Sc4Fe3CoRh4 (P2/m)

Sc4Fe3CoRh4 was derived from ScFeRh (Imma; itself made from DyFe2 by substitution) by replacing 25% of the Fe by Co in an ordered pattern.

Method
Structure relaxed by PBE in the program VASP. Relaxed separately: the machine-learned potential PET-OMat-S.

Computing times, on virtual CPUs of a shared server
Method | k-points | One run
PBE (VASP) | 6×6×4 | 3.3 min on 16 CPUs
PET-OMat-S | n/a | under 1 s on 1 CPU
One run is the wall time to compute the 12-atom cell from scratch, at fixed geometry with those k-points, plus any analysis of its bands, orbitals and charges, which differs between methods.

The density of states is a broadened average over interpolated bands, and can be 20% or more from the value at the Fermi level itself. Bulk Sc4Fe3CoRh4 was computed with parallel spins. At its relaxed geometry under PBE, one antiparallel start ends about 55 meV per magnetic atom higher, and no other order was tried.

Properties
Property | PBE | PET-OMat-S
Formation energy (eV/atom) | −0.539 | −0.532
Spin moment per atom (μB) | 0.65 | n/a
Volume per atom (Å³) | 15.42 | 15.43
Bulk modulus (GPa) | n/a | 116
Density of states within 0.4 eV of E_F (states/eV per atom) | 0.89 | n/a

It has no band gap in PBE, and the states at the Fermi level are mainly Fe d and Rh d.

Stability
At 0 K, PET-OMat-S finds no imaginary vibration in a supercell of 48 atoms. Its PBE energy of mixing from ScFeRh and ScCoRh in the Imma structure is −3 meV/atom.

Structure
data_Sc4Fe3CoRh4
_symmetry_space_group_name_H-M 'P2/m'
_symmetry_Int_Tables_number 10
_cell_length_a 4.816
_cell_length_b 5.373
_cell_length_c 7.154
_cell_angle_alpha 90
_cell_angle_beta 90.83
_cell_angle_gamma 90
loop_
_atom_site_label
_atom_site_fract_x
_atom_site_fract_y
_atom_site_fract_z
Sc1 0.2465 0.5 0.3672
Sc2 0.2489 0 0.1295
Co1 0 0.5 0
Fe1 0.5 0 0.5
Fe2 0 0 0.5
Fe3 0.5 0.5 0
Rh1 0.7466 0.2509 0.2506